Magnetic moments of HoNi8Ge3 (C2/c)

The starting structure is that of GdNi8Si3 (C2/c), with Gd replaced by Ho, and Si replaced by Ge.

Method
VASP relaxed the atoms and the lattice in PBE, with PBE PAW potentials (Ni_pv, Ge_d, Ho_3), a 520 eV cutoff, Gaussian smearing of 0.1 eV and 5×5×4 k-points along the computed cell's own vectors. The spins are collinear and spin–orbit coupling is left out, so no moment has an orbital part. An atom's moment is the part within a sphere round it, so the atoms' moments needn't add up to the cell's.

Computing times, on virtual CPUs of a shared server
Method | k-points | Work | Runs | Total CPU time
PBE (VASP) | 5×5×4 | 1 cell of 24 atoms, relaxed | 2 | 4.9 h
A total includes any relaxation, mostly from another method's geometry, and further runs for band edges, spin states, other properties or references, whose cells and meshes can differ.

The 4f electrons of Ho are frozen in the core, as in Ho³⁺, so no computed moment includes theirs. By Hund's rules the free ion has 10 μB, from spin and orbit together, and a crystal's field can lower that. The PBE formation energy is against the pure elements, each relaxed by the same method, and has no fitted corrections. In a test on known compounds, such values lay typically 0.05 eV per atom from measured enthalpies, and over 0.18 in one case of ten. It doesn't show whether the crystal is stable against other compounds.

Structure
The crystal is monoclinic, C2/c (No. 15), with a = 6.433 Å, b = 13.933 Å, c = 7.570 Å, β = 113.8°. These and the sites are of the conventional cell, and the computed one has 24 atoms.

Element | Site | Position | Spin moment in PBE, without the 4f electrons of Ho (μB)
Ni | 8f | 0.0344, 0.1674, 0.4213 | 0.00
Ni | 8f | 0.3543, 0.2105, 0.3337 | 0.00
Ni | 8f | 0.3555, 0.0809, 0.0705 | 0.00
Ni | 4e | 0, 0.1239, 3/4 | 0.00
Ni | 4a | 0, 0, 0 | 0.00
Ge | 8f | 0.2451, 0.0425, 0.3331 | 0.00
Ge | 4c | 1/4, 1/4, 0 | 0.00
Ho | 4e | 0, 0.3640, 1/4 | 0.00

Results
Property | Method and value
Net spin moment of the 24-atom cell, without the 4f electrons of Ho | PBE gives 0.00 μB
Formation energy | PBE gives −0.402 eV/atom
Volume | PBE gives 12.93 Å³ per atom

In PBE the state given has no atom with a moment of 0.1 μB or more, and no gap or one of under 0.1 eV. Its spins started with sizes of 1.5 μB on Ni. The crystal was relaxed from a start with parallel spins. No antiparallel start was tried, and one might keep its moments. The relaxation kept the symmetry of the atoms and their starting spins. Any distortions of under 0.02 Å were then averaged out.